Relaxed structures: InAl3P2As2

In InAl3P2As2, a fraction x of the As atoms was replaced by Sb. Every composition used one cell of 8 atoms with 2 of these sites, and the atoms and the lattice relaxed.

InAl3P2As2 (Cm), relaxed in r2SCAN (VASP):
{"group": "Cm", "cell": {"a": 13.297, "b": 4.015, "c": 6.959, "beta": 100.0}, "sites": [["Al", "2a", 0.251, 0, 0.7452], ["Al", "2a", 0.2555, 0.5, 0.257], ["Al", "2a", 0.4959, 0, 0.4988], ["As", "2a", 0.1842, 0.5, 0.5611], ["As", "2a", 0.1984, 0, 0.0661], ["In", "2a", 0.4975, 0.5, 0.9996], ["P", "2a", 0.431, 0, 0.7938], ["P", "2a", 0.4364, 0.5, 0.3283]]}

InAl3P2As2 (Cm), relaxed in LDA (GPAW):
{"group": "Cm", "cell": {"a": 13.179, "b": 3.982, "c": 6.893, "beta": 100.04}, "sites": [["Al", "2a", 0.2511, 0, 0.7455], ["Al", "2a", 0.2552, 0.5, 0.2566], ["Al", "2a", 0.4961, 0, 0.4985], ["As", "2a", 0.1844, 0.5, 0.5614], ["As", "2a", 0.1974, 0, 0.0659], ["In", "2a", 0.4975, 0.5, 0.9996], ["P", "2a", 0.4317, 0, 0.7955], ["P", "2a", 0.4366, 0.5, 0.327]]}

InAl3P2SbAs (Cm), relaxed in PBEsol (VASP):
{"group": "Cm", "cell": {"a": 13.518, "b": 4.097, "c": 7.107, "beta": 100.02}, "sites": [["Al", "2a", 0.2532, 0, 0.7304], ["Al", "2a", 0.2613, 0.5, 0.2762], ["Al", "2a", 0.4979, 0, 0.4986], ["As", "2a", 0.1842, 0.5, 0.5631], ["In", "2a", 0.4872, 0.5, 0.9958], ["P", "2a", 0.4304, 0, 0.7886], ["P", "2a", 0.4395, 0.5, 0.3327], ["Sb", "2a", 0.1963, 0, 0.0646]]}

InAl3P2SbAs (Cm), relaxed in LDA (GPAW):
{"group": "Cm", "cell": {"a": 13.402, "b": 4.062, "c": 7.041, "beta": 100.04}, "sites": [["Al", "2a", 0.253, 0, 0.7313], ["Al", "2a", 0.2608, 0.5, 0.275], ["Al", "2a", 0.4982, 0, 0.4986], ["As", "2a", 0.1845, 0.5, 0.5632], ["In", "2a", 0.4876, 0.5, 0.996], ["P", "2a", 0.4307, 0, 0.7896], ["P", "2a", 0.4394, 0.5, 0.3318], ["Sb", "2a", 0.1959, 0, 0.0646]]}

InAl3P2Sb2 (Cm), relaxed in r2SCAN (VASP):
{"group": "Cm", "cell": {"a": 13.902, "b": 4.191, "c": 7.264, "beta": 99.98}, "sites": [["Al", "2a", 0.2597, 0, 0.7467], ["Al", "2a", 0.2638, 0.5, 0.2611], ["Al", "2a", 0.4874, 0, 0.4969], ["In", "2a", 0.491, 0.5, 0.9964], ["P", "2a", 0.4321, 0, 0.7948], ["P", "2a", 0.4367, 0.5, 0.3279], ["Sb", "2a", 0.1826, 0.5, 0.5609], ["Sb", "2a", 0.1967, 0, 0.0653]]}

InAl3P2Sb2 (Cm), relaxed in PBEsol (VASP):
{"group": "Cm", "cell": {"a": 13.872, "b": 4.182, "c": 7.241, "beta": 100.0}, "sites": [["Al", "2a", 0.0128, 0.5, 0.5036], ["Al", "2a", 0.2362, 0, 0.7389], ["Al", "2a", 0.2402, 0.5, 0.2533], ["In", "2a", 0.0091, 0, 0.0035], ["P", "2a", 0.0628, 0, 0.6729], ["P", "2a", 0.0673, 0.5, 0.2041], ["Sb", "2a", 0.3038, 0.5, 0.9348], ["Sb", "2a", 0.3177, 0, 0.4391]]}
